Relaxed structures: Mg4ScZn5

One point defect at a time was put into Mg4ScZn5: Sc vacancy; Zn-on-Sc antisite; Zn vacancy (site 2 of 3). The perfect cell has 40 atoms. Its lattice was held, and the atoms relaxed.

A neutral Sc vacancy in Mg4ScZn5 (P4/mmm), 40-atom cell, relaxed in r2SCAN:
{"group": "I4/mmm", "cell": {"a": 6.528, "c": 32.873}, "sites": [["Mg", "4e", 0, 0, 0.1077], ["Mg", "4e", 0, 0, 0.1987], ["Mg", "4e", 0, 0, 0.296], ["Mg", "4e", 0, 0, 0.4075], ["Mg", "8g", 0, 0.5, 0.098], ["Mg", "8g", 0, 0.5, 0.1996], ["Sc", "2b", 0, 0, 0.5], ["Sc", "4c", 0, 0.5, 0], ["Zn", "8f", 0.25, 0.25, 0.25], ["Zn", "16m", 0.2132, 0.2132, 0.0472], ["Zn", "16m", 0.23, 0.23, 0.3499]]}

A neutral Sc vacancy in Mg4ScZn5 (P4/mmm), 40-atom cell, relaxed in PBEsol:
{"group": "I4/mmm", "cell": {"a": 6.498, "c": 32.826}, "sites": [["Mg", "4e", 0, 0, 0.1074], ["Mg", "4e", 0, 0, 0.1983], ["Mg", "4e", 0, 0, 0.2959], ["Mg", "4e", 0, 0, 0.4086], ["Mg", "8g", 0, 0.5, 0.0973], ["Mg", "8g", 0, 0.5, 0.1993], ["Sc", "2b", 0, 0, 0.5], ["Sc", "4c", 0, 0.5, 0], ["Zn", "8f", 0.25, 0.25, 0.25], ["Zn", "16m", 0.2123, 0.2123, 0.0462], ["Zn", "16m", 0.2286, 0.2286, 0.3504]]}

A neutral Zn-on-Sc antisite in Mg4ScZn5 (P4/mmm), 40-atom cell, relaxed in r2SCAN:
{"group": "I4/mmm", "cell": {"a": 6.528, "c": 32.873}, "sites": [["Mg", "4e", 0, 0, 0.106], ["Mg", "4e", 0, 0, 0.1988], ["Mg", "4e", 0, 0, 0.297], ["Mg", "4e", 0, 0, 0.4052], ["Mg", "8g", 0, 0.5, 0.0995], ["Mg", "8g", 0, 0.5, 0.1998], ["Sc", "2b", 0, 0, 0.5], ["Sc", "4c", 0, 0.5, 0], ["Zn", "2a", 0, 0, 0], ["Zn", "8f", 0.25, 0.25, 0.25], ["Zn", "16m", 0.2296, 0.2296, 0.0498], ["Zn", "16m", 0.2351, 0.2351, 0.3497]]}

A neutral Zn-on-Sc antisite in Mg4ScZn5 (P4/mmm), 40-atom cell, relaxed in PBEsol:
{"group": "I4/mmm", "cell": {"a": 6.498, "c": 32.826}, "sites": [["Mg", "4e", 0, 0, 0.1055], ["Mg", "4e", 0, 0, 0.1985], ["Mg", "4e", 0, 0, 0.297], ["Mg", "4e", 0, 0, 0.4057], ["Mg", "8g", 0, 0.5, 0.0991], ["Mg", "8g", 0, 0.5, 0.1996], ["Sc", "2b", 0, 0, 0.5], ["Sc", "4c", 0, 0.5, 0], ["Zn", "2a", 0, 0, 0], ["Zn", "8f", 0.25, 0.25, 0.25], ["Zn", "16m", 0.2306, 0.2306, 0.0491], ["Zn", "16m", 0.2347, 0.2347, 0.35]]}

A neutral Zn vacancy (site 2 of 3) in Mg4ScZn5 (P4/mmm), 40-atom cell, relaxed in r2SCAN:
{"group": "I4mm", "cell": {"a": 6.528, "c": 32.873}, "sites": [["Mg", "8c", 0.2368, 0.2368, 0.3497], ["Mg", "8c", 0.2414, 0.2414, 0.9498], ["Mg", "8c", 0.2432, 0.2432, 0.5491], ["Mg", "8c", 0.2451, 0.2451, 0.1491], ["Sc", "8c", 0.249, 0.249, 0.7514], ["Zn", "2a", 0, 0, 0.0035], ["Zn", "2a", 0, 0, 0.0954], ["Zn", "2a", 0, 0, 0.2022], ["Zn", "2a", 0, 0, 0.4058], ["Zn", "2a", 0, 0, 0.4947], ["Zn", "2a", 0, 0, 0.6025], ["Zn", "2a", 0, 0, 0.6969], ["Zn", "2a", 0, 0, 0.8068], ["Zn", "2a", 0, 0, 0.8943], ["Zn", "4b", 0, 0.5, 0.0991], ["Zn", "4b", 0, 0.5, 0.1983], ["Zn", "4b", 0, 0.5, 0.3035], ["Zn", "4b", 0, 0.5, 0.3993], ["Zn", "4b", 0, 0.5, 0.4999]]}

A neutral Zn vacancy (site 2 of 3) in Mg4ScZn5 (P4/mmm), 40-atom cell, relaxed in PBEsol:
{"group": "I4mm", "cell": {"a": 6.498, "c": 32.826}, "sites": [["Mg", "8c", 0.2362, 0.2362, 0.3491], ["Mg", "8c", 0.241, 0.241, 0.9496], ["Mg", "8c", 0.2432, 0.2432, 0.5492], ["Mg", "8c", 0.2456, 0.2456, 0.1496], ["Sc", "8c", 0.2496, 0.2496, 0.7514], ["Zn", "2a", 0, 0, 0.0035], ["Zn", "2a", 0, 0, 0.0959], ["Zn", "2a", 0, 0, 0.2024], ["Zn", "2a", 0, 0, 0.4056], ["Zn", "2a", 0, 0, 0.4946], ["Zn", "2a", 0, 0, 0.6026], ["Zn", "2a", 0, 0, 0.698], ["Zn", "2a", 0, 0, 0.8059], ["Zn", "2a", 0, 0, 0.8939], ["Zn", "4b", 0, 0.5, 0.0993], ["Zn", "4b", 0, 0.5, 0.1992], ["Zn", "4b", 0, 0.5, 0.3027], ["Zn", "4b", 0, 0.5, 0.399], ["Zn", "4b", 0, 0.5, 0.4998]]}
